Relaxed structures: VNbO4

In VNbO4, the spins of the V atoms were started parallel, alternating in sign from one plane of V to the next, or absent. The atoms, the lattice and the sizes of the moments relaxed in each state.

VNbO4 (P-421m), spins ferromagnetic, relaxed in PBE (VASP):
{"group": "P-42_1m", "cell": {"a": 4.723, "c": 5.978}, "sites": [["Nb", "2c", 0, 0.5, 0.1386], ["O", "4e", 0.1977, 0.6977, 0.8755], ["O", "4e", 0.205, 0.705, 0.3737], ["V", "2c", 0, 0.5, 0.6177]]}

VNbO4 (P-421m), spins alternating (100) planes, relaxed in PBE (VASP):
{"group": "P-42_1m", "cell": {"a": 4.726, "c": 5.984}, "sites": [["Nb", "2c", 0, 0.5, 0.361], ["O", "4e", 0.1976, 0.6976, 0.6252], ["O", "4e", 0.2048, 0.7048, 0.1281], ["V", "2c", 0, 0.5, 0.879]]}

VNbO4 (P-421m), no spin, relaxed in PBE (VASP):
{"group": "P-42_1m", "cell": {"a": 4.748, "c": 5.83}, "sites": [["Nb", "2c", 0, 0.5, 0.1373], ["O", "4e", 0.1987, 0.6987, 0.8697], ["O", "4e", 0.2078, 0.7078, 0.3819], ["V", "2c", 0, 0.5, 0.6142]]}
